Mg2Mn2S3Te (Pm)

Mg2Mn2S3Te was built from Pb2Cd2S3Te (Pm; itself made from CdS by substitution) by replacing Cd by Mn, then replacing Pb by Mg.

Our DFT code relaxed the cell in r2SCAN, with our DFT code's soft PAW datasets, plane waves to 500 eV, Gaussian smearing of 0.1 eV. A copy was also relaxed with the hybrid HSE06 (our DFT code).

Computing times, on virtual CPUs of a shared AMD EPYC server
Method | k-points | One run
r2SCAN (our DFT code) | 6×9×5 | 3.6 min on 1 CPU
HSE06 (our DFT code) | 6×9×5 | 2 min on 12 CPUs
HSEsol (our DFT code) | 3×4×2 | 2.2 min on 1 CPU
PBEsol+DMFT (w2dynamics) | 10×6×4 | not given
One run is the wall time to compute the 8-atom cell from scratch, at fixed geometry with those k-points, plus any analysis of its bands, orbitals and charges, which differs between methods. Semilocal runs correct the energies, forces and stresses of HSEsol (our DFT code) for a coarse k-mesh, and a single run's time leaves them out. DMFT's k-points and times are for primitive cells, which can have fewer atoms, and one run covers its bands and all the iterations of its loop.

An atom moved by 1.1 Å as the cell relaxed, so its bonds may not be those that it was built with. The cell's proportions changed by 29% as it relaxed. A machine-learned potential finds that this structure, once disturbed, distorts and gains at least 20 meV per atom. Spin-orbit coupling is left out of the properties listed below, though the crystal holds Te. The formation energy's elemental references include antiferromagnetic fcc Mn and the S8 molecule. Bulk Mg2Mn2S3Te was computed with one antiparallel order, which can lower its symmetry. At its relaxed geometry under PBEsol, the parallel order ends about 395 meV per magnetic atom higher, and no other order was tried.

Band gap (eV): r2SCAN gives 1.23, HSE06 gives 1.89
Formation energy (eV/atom): r2SCAN gives −1.171, HSE06 gives −1.166
Volume per atom (Å³): r2SCAN gives 21.68, HSE06 gives 21.99
Harmonic-mean electron mass (m_e): r2SCAN gives 0.826

In r2SCAN the gap is indirect; the valence edge is mainly Te p. LDA in our DFT code disagrees on the band gap, giving 0.00 eV. PBEsol in the program GPAW disagrees on the band gap, giving 0.12 eV. The machine-learned potential MACE-MPA-0 has no result, as it relaxes the crystal to another structure. Dynamical mean-field theory (PBEsol+DMFT in w2dynamics; U = 6 eV and J = 0.76 eV on Mn d; a static U of 3 eV on S p and 2 eV on Te p) describes the paramagnet at 600 K. Such results depend on U and J, and a gap is typically 0.6 eV off. The paramagnet is an insulator, whose gap is set by a wide band with few states. It has a gap of about 2.1 eV and unscreened d moments of up to 4.8 μB.

The crystal is monoclinic, Pm (No. 6), with a = 5.276 Å, b = 3.968 Å, c = 8.290 Å, β = 92.1°. Its sites are S 1b (0.628, 1/2, 0.910), 1a (0.093, 0, 0.139), 1b (0.602, 1/2, 0.350); Mn 1b (0.498, 1/2, 0.635), 1a (0.891, 0, 0.875); Te 1a (0.135, 0, 0.602); Mg 1a (0.573, 0, 0.166), 1b (0.087, 1/2, 0.324).